Relaxed structures: Nb2Re2S7Te

In Nb2Re2S7Te, every Re atom was replaced by Hf, Ta or Pt. Each began in the structure of Nb2Re2S7Te, and the atoms and the lattice relaxed within its symmetry.

Nb2Hf2S7Te (Pm), relaxed in rVV10:
{"group": "Pm", "cell": {"a": 6.082, "b": 3.503, "c": 12.61, "beta": 91.22}, "sites": [["Hf", "1a", 0.3362, 0, 0.2582], ["Hf", "1b", 0.1703, 0.5, 0.7316], ["Nb", "1a", 0.6512, 0, 0.7333], ["Nb", "1b", 0.8385, 0.5, 0.2607], ["S", "1a", 0.3318, 0, 0.8599], ["S", "1a", 0.3343, 0, 0.6071], ["S", "1a", 0.6781, 0, 0.1368], ["S", "1a", 0.6849, 0, 0.3823], ["S", "1b", 0.1617, 0.5, 0.1332], ["S", "1b", 0.1688, 0.5, 0.3837], ["S", "1b", 0.8212, 0.5, 0.6197], ["Te", "1b", 0.8231, 0.5, 0.8936]]}

Nb2Hf2S7Te (Pm), relaxed in HSE06+D3(BJ):
{"group": "Pm", "cell": {"a": 5.934, "b": 3.422, "c": 12.124, "beta": 90.55}, "sites": [["Hf", "1a", 0.3349, 0, 0.2584], ["Hf", "1b", 0.1729, 0.5, 0.7313], ["Nb", "1a", 0.6541, 0, 0.7354], ["Nb", "1b", 0.8279, 0.5, 0.2598], ["S", "1a", 0.3348, 0, 0.8642], ["S", "1a", 0.3435, 0, 0.6046], ["S", "1a", 0.6793, 0, 0.1332], ["S", "1a", 0.685, 0, 0.3846], ["S", "1b", 0.1571, 0.5, 0.1305], ["S", "1b", 0.1602, 0.5, 0.3857], ["S", "1b", 0.8262, 0.5, 0.6169], ["Te", "1b", 0.8239, 0.5, 0.8955]]}

Nb2Ta2S7Te (Pm), relaxed in rVV10:
{"group": "Pm", "cell": {"a": 5.927, "b": 3.37, "c": 12.779, "beta": 90.11}, "sites": [["Nb", "1a", 0.6521, 0, 0.7324], ["Nb", "1b", 0.8272, 0.5, 0.2578], ["S", "1a", 0.3285, 0, 0.6098], ["S", "1a", 0.3332, 0, 0.8596], ["S", "1a", 0.6633, 0, 0.1341], ["S", "1a", 0.6651, 0, 0.3815], ["S", "1b", 0.1659, 0.5, 0.1364], ["S", "1b", 0.166, 0.5, 0.3789], ["S", "1b", 0.8391, 0.5, 0.6203], ["Ta", "1a", 0.3391, 0, 0.258], ["Ta", "1b", 0.1814, 0.5, 0.7358], ["Te", "1b", 0.839, 0.5, 0.8955]]}

Nb2Ta2S7Te (Pm), relaxed in HSE06+D3(BJ):
{"group": "Pm", "cell": {"a": 5.775, "b": 3.265, "c": 12.213, "beta": 90.28}, "sites": [["Nb", "1a", 0.6451, 0, 0.7326], ["Nb", "1b", 0.8271, 0.5, 0.2572], ["S", "1a", 0.3246, 0, 0.6061], ["S", "1a", 0.3325, 0, 0.8659], ["S", "1a", 0.6662, 0, 0.1289], ["S", "1a", 0.6702, 0, 0.3855], ["S", "1b", 0.1656, 0.5, 0.1329], ["S", "1b", 0.1666, 0.5, 0.381], ["S", "1b", 0.8364, 0.5, 0.6168], ["Ta", "1a", 0.3462, 0, 0.2574], ["Ta", "1b", 0.1813, 0.5, 0.737], ["Te", "1b", 0.8382, 0.5, 0.8988]]}

Nb2Pt2S7Te (Pm), unstable to distortion according to a learned potential, relaxed in rVV10:
{"group": "Pm", "cell": {"a": 6.159, "b": 3.53, "c": 12.338, "beta": 99.9}, "sites": [["Nb", "1a", 0.78, 0, 0.2548], ["Nb", "1b", 0.7099, 0.5, 0.7576], ["Pt", "1a", 0.0599, 0, 0.7135], ["Pt", "1b", 0.433, 0.5, 0.2835], ["S", "1a", 0.4031, 0, 0.1483], ["S", "1a", 0.4524, 0, 0.6633], ["S", "1a", 0.5672, 0, 0.4092], ["S", "1a", 0.6504, 0, 0.9013], ["S", "1b", 0.0401, 0.5, 0.3363], ["S", "1b", 0.1072, 0.5, 0.8463], ["S", "1b", 0.9032, 0.5, 0.5947], ["Te", "1b", 0.8937, 0.5, 0.0913]]}

Nb2Pt2S7Te (Pm), unstable to distortion according to a learned potential, relaxed in HSE06+D3(BJ):
{"group": "Pm", "cell": {"a": 5.912, "b": 3.429, "c": 11.827, "beta": 103.65}, "sites": [["Nb", "1a", 0.791, 0, 0.2566], ["Nb", "1b", 0.6984, 0.5, 0.7582], ["Pt", "1a", 0.0535, 0, 0.716], ["Pt", "1b", 0.4314, 0.5, 0.2747], ["S", "1a", 0.4027, 0, 0.1348], ["S", "1a", 0.4271, 0, 0.6536], ["S", "1a", 0.5764, 0, 0.4069], ["S", "1a", 0.6567, 0, 0.9085], ["S", "1b", 0.0609, 0.5, 0.3498], ["S", "1b", 0.1144, 0.5, 0.8533], ["S", "1b", 0.879, 0.5, 0.5933], ["Te", "1b", 0.9085, 0.5, 0.0942]]}

Nb2Ta2S7Te (Pm), held on the lattice of Nb2Re2S7Te, relaxed in r2SCAN+D3(BJ):
{"group": "Pm", "cell": {"a": 5.587, "b": 3.236, "c": 12.768, "beta": 90.15}, "sites": [["Nb", "1a", 0.6695, 0, 0.266], ["Nb", "1b", 0.8269, 0.5, 0.7415], ["S", "1a", 0.3336, 0, 0.1447], ["S", "1a", 0.3356, 0, 0.3881], ["S", "1a", 0.666, 0, 0.6165], ["S", "1a", 0.6661, 0, 0.8665], ["S", "1b", 0.1652, 0.5, 0.6194], ["S", "1b", 0.1676, 0.5, 0.8638], ["S", "1b", 0.8295, 0.5, 0.3885], ["Ta", "1a", 0.3385, 0, 0.7412], ["Ta", "1b", 0.1599, 0.5, 0.2666], ["Te", "1b", 0.8417, 0.5, 0.0971]]}

Nb2Ta2S7Te (Pm), held on the lattice of Nb2Re2S7Te, relaxed in rVV10:
{"group": "Pm", "cell": {"a": 5.666, "b": 3.287, "c": 12.845, "beta": 90.1}, "sites": [["Nb", "1a", 0.6689, 0, 0.2662], ["Nb", "1b", 0.8289, 0.5, 0.7415], ["S", "1a", 0.3336, 0, 0.1438], ["S", "1a", 0.335, 0, 0.3894], ["S", "1a", 0.6657, 0, 0.8669], ["S", "1a", 0.6662, 0, 0.616], ["S", "1b", 0.1662, 0.5, 0.6181], ["S", "1b", 0.168, 0.5, 0.8652], ["S", "1b", 0.8293, 0.5, 0.3893], ["Ta", "1a", 0.3366, 0, 0.7412], ["Ta", "1b", 0.1607, 0.5, 0.2669], ["Te", "1b", 0.8409, 0.5, 0.0955]]}

Nb2Ta2S7Te (Pm), held on the lattice of Nb2Re2S7Te, relaxed in HSE06+D3(BJ):
{"group": "Pm", "cell": {"a": 5.486, "b": 3.178, "c": 12.281, "beta": 90.13}, "sites": [["Nb", "1a", 0.673, 0, 0.2657], ["Nb", "1b", 0.8212, 0.5, 0.7422], ["S", "1a", 0.3385, 0, 0.1383], ["S", "1a", 0.3404, 0, 0.3921], ["S", "1a", 0.6633, 0, 0.8729], ["S", "1a", 0.6649, 0, 0.6115], ["S", "1b", 0.1596, 0.5, 0.6155], ["S", "1b", 0.1624, 0.5, 0.8689], ["S", "1b", 0.8321, 0.5, 0.3941], ["Ta", "1a", 0.3365, 0, 0.7418], ["Ta", "1b", 0.1616, 0.5, 0.2662], ["Te", "1b", 0.8465, 0.5, 0.0906]]}
